Relaxed structures: ZrSe2

In strained ZrSe2, one Se atom in 18 was replaced by P, Cl or Sb. All runs used one cell of 27 atoms, in which the atoms and the lattice normal to the strained plane relaxed.

ZrSe2 (P-3m1), under +0.75% of biaxial strain in the (0001) plane, relaxed in PBE+D3(BJ) (VASP):
{"group": "P-3m1", "cell": {"a": 3.768, "c": 6.022}, "sites": [["Se", "2d", "1/3", "2/3", 0.7371], ["Zr", "1a", 0, 0, 0]]}

P substituting for Se in ZrSe2 (P-3m1), under +0.75% of biaxial strain in the (0001) plane, 1 in 18, relaxed in PBE+D3(BJ) (VASP):
{"group": "R3m", "cell": {"a": 11.305, "c": 17.885}, "sites": [["P", "3a", 0, 0, 0.1389], ["Se", "3a", 0, 0, 0.4678], ["Se", "3a", 0, 0, 0.8002], ["Se", "9b", 0.2211, 0.1106, 0.9781], ["Se", "9b", 0.2211, 0.4422, 0.3105], ["Se", "9b", 0.2216, 0.4431, 0.9775], ["Se", "18c", 0.0014, 0.3339, 0.4669], ["Zr", "9b", 0.1075, 0.215, 0.219], ["Zr", "9b", 0.1105, 0.5552, 0.5553], ["Zr", "9b", 0.1111, 0.2221, 0.5568]]}

Cl substituting for Se in ZrSe2 (P-3m1), under +0.75% of biaxial strain in the (0001) plane, 1 in 18, relaxed in PBE+D3(BJ) (VASP):
{"group": "R3m", "cell": {"a": 11.305, "c": 18.099}, "sites": [["Cl", "3a", 0, 0, 0.1422], ["Se", "3a", 0, 0, 0.466], ["Se", "3a", 0, 0, 0.8011], ["Se", "9b", 0.2193, 0.1096, 0.6433], ["Se", "9b", 0.2203, 0.1102, 0.3093], ["Se", "9b", 0.2215, 0.443, 0.6428], ["Se", "18c", 0.0003, 0.3309, 0.1338], ["Zr", "9b", 0.1016, 0.5508, 0.8921], ["Zr", "9b", 0.1099, 0.5549, 0.2191], ["Zr", "9b", 0.1109, 0.2217, 0.8893]]}

Sb substituting for Se in ZrSe2 (P-3m1), under +0.75% of biaxial strain in the (0001) plane, 1 in 18, spin-polarized, relaxed in PBE+D3(BJ) (VASP):
{"group": "R3m", "cell": {"a": 11.305, "c": 18.041}, "sites": [["Sb", "3a", 0, 0, 0.1192], ["Se", "3a", 0, 0, 0.469], ["Se", "3a", 0, 0, 0.7998], ["Se", "9b", 0.2194, 0.1097, 0.977], ["Se", "9b", 0.2204, 0.1102, 0.6448], ["Se", "9b", 0.2209, 0.4419, 0.9775], ["Se", "18c", 0.0007, 0.3337, 0.1345], ["Zr", "9b", 0.1096, 0.5548, 0.8919], ["Zr", "9b", 0.1103, 0.5552, 0.2229], ["Zr", "9b", 0.1111, 0.5555, 0.5541]]}
